Relaxed structures: Ba2ScTiO6

One point defect at a time was put into Ba2ScTiO6: O vacancy; Ba vacancy; H interstitial. The perfect cell has 30 atoms. Its lattice was held, and the atoms relaxed.

A neutral O vacancy in Ba2ScTiO6 (Fm-3m), 30-atom cell, spin-polarized, relaxed in r2SCAN:
{"group": "Fmm2", "cell": {"a": 8.17, "b": 24.511, "c": 8.17}, "sites": [["Ba", "8b", 0.25, 0.25, 0.4183], ["Ba", "16e", 0.248, 0.0886, 0.4181], ["O", "4a", 0, 0, 0.4087], ["O", "8c", 0, 0.0765, 0.1421], ["O", "8c", 0, 0.0818, 0.6883], ["O", "8c", 0, 0.1628, 0.4249], ["O", "8c", 0, 0.168, 0.9091], ["O", "8c", 0, 0.2468, 0.6663], ["O", "8d", 0.2389, 0, 0.1578], ["O", "16e", 0.2418, 0.1656, 0.6668], ["Sc", "4a", 0, 0, 0.6479], ["Sc", "8c", 0, 0.1676, 0.1658], ["Ti", "4a", 0, 0, 0.19], ["Ti", "8c", 0, 0.1688, 0.6719]]}

A neutral O vacancy in Ba2ScTiO6 (Fm-3m), 30-atom cell, spin-polarized, relaxed in PBEsol (doubtful):
{"group": "Fmm2", "cell": {"a": 8.114, "b": 24.342, "c": 8.114}, "sites": [["Ba", "8b", 0.25, 0.25, 0.4183], ["Ba", "16e", 0.248, 0.0886, 0.4184], ["O", "4a", 0, 0, 0.409], ["O", "8c", 0, 0.0769, 0.1404], ["O", "8c", 0, 0.0822, 0.6897], ["O", "8c", 0, 0.1624, 0.425], ["O", "8c", 0, 0.1682, 0.9097], ["O", "8c", 0, 0.247, 0.6663], ["O", "8d", 0.2393, 0, 0.1569], ["O", "16e", 0.2422, 0.1656, 0.6669], ["Sc", "4a", 0, 0, 0.6488], ["Sc", "8c", 0, 0.1673, 0.1659], ["Ti", "4a", 0, 0, 0.1889], ["Ti", "8c", 0, 0.1683, 0.6716]]}

A neutral Ba vacancy in Ba2ScTiO6 (Fm-3m), 30-atom cell, spin-polarized, relaxed in r2SCAN:
{"group": "I-4m2", "cell": {"a": 5.777, "c": 24.511}, "sites": [["Ba", "2a", 0, 0, 0], ["Ba", "4e", 0, 0, 0.1692], ["Ba", "4e", 0, 0, 0.3362], ["O", "4f", 0, 0.5, 0.0036], ["O", "4f", 0, 0.5, 0.164], ["O", "4f", 0, 0.5, 0.6691], ["O", "8h", 0.2414, 0.2586, 0.75], ["O", "16j", 0.2355, 0.2544, 0.0849], ["Sc", "2c", 0, 0.5, 0.25], ["Sc", "4f", 0, 0.5, 0.5813], ["Ti", "2d", 0, 0.5, 0.75], ["Ti", "4f", 0, 0.5, 0.0808]]}

A neutral Ba vacancy in Ba2ScTiO6 (Fm-3m), 30-atom cell, spin-polarized, relaxed in PBEsol:
{"group": "I-4m2", "cell": {"a": 5.738, "c": 24.342}, "sites": [["Ba", "2a", 0, 0, 0], ["Ba", "4e", 0, 0, 0.1681], ["Ba", "4e", 0, 0, 0.3365], ["O", "4f", 0, 0.5, 0.0034], ["O", "4f", 0, 0.5, 0.1646], ["O", "4f", 0, 0.5, 0.6693], ["O", "8h", 0.2418, 0.2582, 0.75], ["O", "16j", 0.2353, 0.2532, 0.0858], ["Sc", "2c", 0, 0.5, 0.25], ["Sc", "4f", 0, 0.5, 0.5811], ["Ti", "2d", 0, 0.5, 0.75], ["Ti", "4f", 0, 0.5, 0.0801]]}

A neutral H interstitial in Ba2ScTiO6 (Fm-3m), 30-atom cell, spin-polarized, relaxed in r2SCAN:
31
Lattice="-4.0852 -4.0852 0 -4.0852 4.0852 0 -4.0852 0 -12.2555" pbc="T T T"
O -10.08 0.024 -12.243
Ti -8.104 0.024 -12.209
O -6.129 0.024 -12.243
O -8.104 1.999 -12.218
O -8.104 -0.014 -10.258
Ba -6.069 -2.045 -10.237
O -4.019 0.04 -10.183
Ba -6.055 2.041 -10.237
Ti -4.019 -0.052 -8.373
O -10.229 0.005 -8.179
O -5.98 0.005 -8.179
O -8.104 2.138 -8.168
Sc -8.104 -0.007 -8.144
O -8.104 -2.141 -8.02
H -4.019 0.967 -6.51
Ba -5.959 -1.926 -6.09
O -4.019 0.073 -6.124
Ba -6.164 2.159 -6.09
O -8.104 0.074 -6.042
O -4.019 -2.025 -4.081
Ti -8.104 0.034 -4.098
O -6.131 0.071 -4.051
O -1.908 0.071 -4.051
O -4.019 2.172 -4.098
Sc -4.019 0.08 -3.954
O -8.104 0.038 -2.105
Ba -6.052 -1.999 -2.021
Ba -6.072 2.086 -2.021
O -4.019 0.058 -1.935
Sc -8.104 0.021 -0.053
O -4.019 -1.951 -0.001

A neutral H interstitial in Ba2ScTiO6 (Fm-3m), 30-atom cell, spin-polarized, relaxed in PBEsol (doubtful):
31
Lattice="-4.0571 -4.0571 0 -4.0571 4.0571 0 -4.0571 0 -12.1712" pbc="T T T"
O -10.013 0.021 -12.155
O -6.084 0.021 -12.155
Ti -8.049 0.021 -12.125
O -8.049 1.986 -12.125
Ba -6.027 -2.038 -10.167
O -8.049 -0.028 -10.179
Ba -6.014 2.019 -10.167
O -3.992 0.048 -10.116
Ti -3.992 -0.064 -8.309
O -10.155 -0.007 -8.126
Sc -8.049 -0.019 -8.084
O -5.942 -0.007 -8.126
O -8.049 2.109 -8.107
O -8.049 -2.133 -7.929
H -3.992 0.991 -6.528
O -3.992 0.09 -6.089
Ba -5.916 -1.909 -6.04
O -8.049 0.08 -6.002
Ba -6.124 2.148 -6.04
O -3.992 -2.005 -4.052
Ti -8.049 0.043 -4.061
O -3.992 2.16 -4.066
O -6.085 0.075 -4.025
O -1.898 0.075 -4.025
Sc -3.992 0.085 -3.938
O -8.049 0.041 -2.089
Ba -6.01 -1.983 -2.007
Ba -6.03 2.074 -2.007
O -3.992 0.061 -1.924
Sc -8.049 0.019 -0.053
O -3.992 -1.942 -0.005
